Relaxed structures: GeSi2

In GeSi2, one Si atom in 16 (site 4 of 8) was replaced by Ga or In. All runs used one cell of 24 atoms, in which the atoms and the lattice relaxed.

GeSi2 (P1), relaxed in PBE:
24
Lattice="-2.2734 -3.923 6.4179 2.2718 -3.9321 -6.424 10.2044 1.9658 -0.0065" pbc="T T T"
Si 6.808 -3.93 -4.813
Ge 10.165 -1.966 -4.802
Ge 2.28 -3.93 -3.972
Si 9.027 -3.93 -4.002
Si 5.705 -1.966 -4.016
Si 2.283 -3.928 -1.563
Si 9.098 -3.926 -1.644
Si 5.628 -1.964 -1.63
Si 9.098 0.001 -1.641
Si 1.14 -5.892 -0.849
Si 4.537 -3.928 -0.792
Si 1.14 -1.964 -0.846
Ge 7.931 -1.962 -0.85
Si 4.537 0 -0.789
Ge 1.17 -5.889 1.566
Si 4.536 -3.925 1.608
Ge 1.171 -1.962 1.569
Ge 7.892 -1.962 1.619
Ge 0.008 -3.926 2.449
Si 6.755 -3.926 2.419
Si 3.432 -1.961 2.405
Si 3.356 -1.959 4.791
Si 0.01 -3.924 4.858
Ge 5.658 -1.958 5.571

Ga substituting for Si (site 4 of 8) in GeSi2 (P1), 1 in 16, relaxed in PBE:
24
Lattice="-2.2553 -3.9343 6.4166 2.2631 -3.9341 -6.4137 10.2529 1.957 0.0306" pbc="T T T"
Ge 10.197 -1.982 -4.771
Ge 2.272 -3.935 -3.956
Si 9.028 -3.945 -4
Si 5.729 -1.971 -3.976
Ga 9.195 -3.942 -1.594
Si 5.669 -1.956 -1.591
Si 9.123 -0.007 -1.589
Si 2.316 -3.933 -1.535
Si 1.199 -5.905 -0.818
Si 4.575 -3.927 -0.774
Si 1.134 -1.972 -0.842
Ge 7.955 -1.976 -0.827
Si 4.532 -0.015 -0.794
Ge 1.213 -5.9 1.593
Si 4.571 -3.936 1.631
Ge 1.183 -1.968 1.578
Ge 7.938 -1.968 1.642
Si 4.553 -0.002 1.604
Si 3.455 -1.971 2.421
Ge 0.007 -3.94 2.454
Si 6.798 -3.942 2.455
Si 3.382 -1.981 4.813
Si 0.035 -3.939 4.869
Ge 5.681 -1.98 5.583

In substituting for Si (site 4 of 8) in GeSi2 (P1), 1 in 16, relaxed in PBE:
24
Lattice="-2.272 -3.9584 6.4458 2.27 -3.9446 -6.438 10.352 1.9782 0.0449" pbc="T T T"
Ge 10.287 -1.97 -4.772
Ge 2.288 -3.949 -3.968
Si 5.785 -1.967 -3.972
In 9.309 -3.953 -1.578
Si 5.718 -1.948 -1.584
Si 9.214 0.004 -1.587
Si 2.365 -3.926 -1.536
Si 1.338 -5.917 -0.76
Si 4.627 -3.926 -0.769
Si 1.138 -1.977 -0.839
Ge 7.971 -1.883 -0.781
Si 4.541 -0.023 -0.814
Ge 1.24 -5.926 1.645
Si 4.611 -3.951 1.646
Ge 1.195 -1.979 1.589
Si 4.568 -0.002 1.587
Ge 8.019 -1.982 1.68
Si 6.803 0.001 2.313
Si 3.482 -1.98 2.432
Ge 0.008 -3.951 2.467
Si 6.846 -3.953 2.478
Si 3.383 -2.006 4.835
Si 0.04 -3.975 4.886
Ge 5.666 -2.065 5.641
